Crystal record: TaVPt2 (P4/mmm)

TaVPt2 was built from VPt (P4/mmm) by making a 3 + 3 superlattice of V and Cr (001) planes, then replacing Cr by Ta.

How was it computed?
We optimised the atoms and lattice with plane-wave PBEsol in Quantum ESPRESSO, keeping the symmetry. We then ran HLE17 (VASP) on the result. For comparison we relaxed it with the machine-learned potential PET-OMat-S and r2SCAN (GPAW).

Computing times, on virtual CPUs of a shared AMD EPYC server
Method | k-points | One run
PBEsol (Quantum ESPRESSO) | 12×12×2 | 2.6 min on 16 CPUs
HLE17 (VASP) | 12×12×2 | not given
r2SCAN (GPAW) | 12×12×2 | not given
PET-OMat-S | n/a | under 1 s on 1 CPU
One run is the wall time to compute the 12-atom cell from scratch, at fixed geometry with those k-points, plus any analysis of its bands, orbitals and charges, which differs between methods.

HLE17 is the meta-GGA TPSS with its exchange raised by a quarter and its correlation halved, for band gaps. The density of states is a broadened average over interpolated bands, and can be 20% or more from the value at the Fermi level itself.

Where are the atoms?
The crystal is tetragonal, P4/mmm (No. 123), with a = 2.732 Å, c = 23.826 Å. Its sites are Ta 2g (0, 0, 0.1740), 1a (0, 0, 0); V 2g (0, 0, 0.3406), 1b (0, 0, 1/2); Pt 2h (1/2, 1/2, 0.0871), 2h (1/2, 1/2, 0.2614), 2h (1/2, 1/2, 0.4204).

What does the calculation predict?
Formation energy (eV/atom): PBEsol gives −0.600, PET-OMat-S gives −0.584
Volume per atom (Å³): PBEsol gives 14.82, PET-OMat-S gives 15.37, r2SCAN gives 15.20
Bulk modulus (GPa): PET-OMat-S gives 228
Density of states within 0.4 eV of E_F (states/eV per atom): PBEsol gives 0.74, HLE17 gives 0.91, r2SCAN gives 0.70

It has no band gap in PBEsol, and the states at the Fermi level are mainly V d, Ta d and Pt d.

What is known of its stability?
At 0 K, PET-OMat-S finds no imaginary vibration in a supercell of 48 atoms.